Relaxed structures: HfO2

Films of HfO2 with (100) faces were cut to different thicknesses. Each has the bulk's composition, and bare surfaces. The in-plane lattice was held at the bulk's, and all atoms relaxed.

The (100) surface of HfO2 (Pca21), 5.3 Å film, relaxed in PBE (VASP):
12
Lattice="5.0791 0 0 0 5.0479 0 0 0 18.06" pbc="T T F"
O 2.684 2.543 6.762
O 0.32 5.03 6.762
Hf 4.042 3.787 7.561
Hf 1.503 1.263 7.773
O 2.939 0.053 8.537
O 0.062 2.467 8.537
O 0.399 0.053 9.523
O 2.601 2.467 9.523
Hf 4.042 1.263 10.286
Hf 1.503 3.787 10.499
O 0.145 2.543 11.298
O 2.86 5.03 11.298

The (100) surface of HfO2 (Pca21), 7.9 Å film, relaxed in PBE (VASP):
18
Lattice="5.0791 0 0 0 5.0479 0 0 0 20.6938" pbc="T T F"
O 2.624 2.558 6.655
O 0.379 5.013 6.655
Hf 4.041 3.786 7.365
Hf 1.502 1.262 7.724
O 3.066 0.106 8.387
O 5.016 2.418 8.387
O 0.555 0.093 9.472
O 2.448 2.431 9.472
Hf 4.041 1.262 10.05
Hf 1.502 3.786 10.644
O 4.988 2.617 11.222
O 3.095 4.955 11.222
O 2.477 2.63 12.307
O 0.526 4.942 12.307
Hf 4.041 3.786 12.97
Hf 1.502 1.262 13.329
O 2.919 0.035 14.039
O 0.085 2.49 14.039

The (100) surface of HfO2 (Pca21), 10.5 Å film, relaxed in PBE (VASP):
24
Lattice="5.0791 0 0 0 5.0479 0 0 0 23.3275" pbc="T T F"
O 2.617 2.559 6.539
O 0.386 5.012 6.539
Hf 4.041 3.786 7.236
Hf 1.502 1.262 7.615
O 3.078 0.11 8.26
O 5.004 2.413 8.26
O 0.573 0.099 9.369
O 2.431 2.425 9.369
Hf 4.041 1.262 9.909
Hf 1.502 3.786 10.566
O 4.936 2.644 11.093
O 3.146 4.928 11.093
O 2.397 2.644 12.234
O 0.607 4.928 12.234
Hf 4.041 3.786 12.762
Hf 1.502 1.262 13.418
O 3.113 0.099 13.959
O 4.97 2.425 13.959
O 0.539 0.11 15.067
O 2.465 2.413 15.067
Hf 4.041 1.262 15.713
Hf 1.502 3.786 16.092
O 0.078 2.559 16.789
O 2.926 5.012 16.789
